Relaxed structures: TaSiC2

The amount of N in strained TaSiC2 was varied, by putting it in place of one C atom (next to 3 Si and 1 Ta) in cells of 36, 16 and 8 atoms. In each cell the atoms and the lattice normal to the strained plane relaxed.

TaSiC2 (P3m1), under +4.5% of biaxial strain in the (0001) plane (on the ordered crystal's own axes), relaxed in PBE (VASP):
{"group": "P3m1", "cell": {"a": 3.365, "c": 5.401}, "sites": [["C", "1b", "1/3", "2/3", 0.6449], ["C", "1c", "2/3", "1/3", 0.1013], ["Si", "1b", "1/3", "2/3", 0.0022], ["Ta", "1c", "2/3", "1/3", 0.5016]]}

N substituting for C (next to 3 Si and 1 Ta) in TaSiC2 (P3m1), under +4.5% of biaxial strain in the (0001) plane (on the ordered crystal's own axes), 5.56% N, relaxed in PBE (VASP):
{"group": "R3m", "cell": {"a": 10.095, "c": 16.245}, "sites": [["C", "3a", 0, 0, 0.2555], ["C", "3a", 0, 0, 0.5885], ["C", "9b", 0.2193, 0.1096, 0.7725], ["C", "9b", 0.2215, 0.1107, 0.1035], ["C", "9b", 0.2219, 0.111, 0.4375], ["C", "18c", 0.0004, 0.3325, 0.9228], ["N", "3a", 0, 0, 0.9237], ["Si", "9b", 0.2202, 0.4403, 0.5553], ["Si", "9b", 0.2216, 0.1108, 0.556], ["Si", "9b", 0.2221, 0.111, 0.2225], ["Ta", "3a", 0, 0, 0.0549], ["Ta", "3a", 0, 0, 0.3885], ["Ta", "3a", 0, 0, 0.7216], ["Ta", "18c", 0.0002, 0.3339, 0.0565]]}

N substituting for C (next to 3 Si and 1 Ta) in TaSiC2 (P3m1), under +4.5% of biaxial strain in the (0001) plane (on the ordered crystal's own axes), 12.5% N, relaxed in PBE (VASP):
16
Lattice="-1.7074 -2.9 -5.3197 1.6577 2.9287 -5.3197 6.7303 0 0.0309" pbc="T T T"
Ta 1.756 -1.025 -7.99
Ta 4.936 -0.907 -7.935
C 1.634 0.999 -7.364
C 3.406 -1.949 -7.004
C 5.073 0.939 -7.004
Si -0.042 -1.918 -5.419
Si 1.624 1.005 -5.434
Si 3.314 -1.937 -5.106
Si 5.017 1.012 -5.106
N 5.079 -0.99 -4.771
C 1.581 -0.913 -4.844
C 6.739 1.938 -4.772
C 3.264 2.002 -4.844
Ta 1.79 -1.023 -2.67
Ta 4.932 -0.905 -2.616
C 1.658 0.985 -1.99

N substituting for C (next to 3 Si and 1 Ta) in TaSiC2 (P3m1), under +4.5% of biaxial strain in the (0001) plane (on the ordered crystal's own axes), 25% N, relaxed in PBE (VASP):
8
Lattice="1.6826 2.9143 0 -3.3652 0 0 0 0 10.6049" pbc="T T T"
Si -1.683 0.971 0.108
N 0 1.943 0.272
Ta 0 1.943 2.515
C -1.683 0.971 3.454
Si -1.683 0.971 5.35
C 0 1.943 5.932
Ta 0 1.943 8.045
C -1.683 0.971 8.791
